Relaxed structures: InGa2As3

Shear strain was applied to InGa2As3 between [100] and [010]. The strain is the decrease of the right angle between them, in hundredths of a radian. Indices refer to the conventional cell of the ordered crystal (Cm). On the hexagonal axes of the simpler crystal in which Ga and In aren't told apart, [010] is of the type <11-20> and [100] is of the type <10-12>. Only the atoms relaxed in the strained cells.

InGa2As3 (Cm), +1.5% shear strain between [100] and [010], relaxed in PBE (GPAW):
12
Lattice="-0.0312 -4.1635 0 7.7725 2.14 -0.0003 -2.7198 -0.0204 9.5722" pbc="T T T"
As 3.382 0.024 0.957
As -0.177 -2.075 1.56
Ga 1.126 0.005 2.131
Ga 5.312 0.038 2.643
As 5.146 -2.043 4.07
As 1.388 0.019 4.584
In 2.785 -2.069 5.293
Ga -0.778 -0.009 5.816
As -0.94 -2.091 7.252
As 3.02 -2.047 7.912
In 4.498 0.029 8.528
Ga 0.809 -2.079 9.079

InGa2As3 (Cm), +3% shear strain between [100] and [010], relaxed in PBE (GPAW):
12
Lattice="-0.0624 -4.1635 0 7.7881 2.1983 -0.0003 -2.7198 -0.0408 9.5722" pbc="T T T"
As 3.382 0.047 0.958
As -0.194 -2.067 1.558
Ga 1.126 0.011 2.13
Ga 5.313 0.076 2.644
As 5.131 -2.005 4.072
As 1.388 0.038 4.583
In 2.769 -2.055 5.292
Ga -0.777 -0.019 5.817
As -0.955 -2.1 7.253
As 3.003 -2.012 7.911
In 4.498 0.058 8.527
Ga 0.794 -2.076 9.08

InGa2As3 (Cm), +4.5% shear strain between [100] and [010], relaxed in PBE (GPAW):
12
Lattice="-0.0936 -4.1635 0 7.8037 2.2565 -0.0003 -2.7198 -0.0613 9.5722" pbc="T T T"
As 3.383 0.07 0.959
As -0.21 -2.06 1.557
Ga 1.125 0.017 2.129
Ga 5.313 0.114 2.645
As 5.116 -1.967 4.073
As 1.386 0.057 4.581
In 2.753 -2.041 5.291
Ga -0.777 -0.029 5.819
As -0.97 -2.11 7.254
As 2.986 -1.977 7.909
In 4.497 0.088 8.526
Ga 0.779 -2.074 9.081
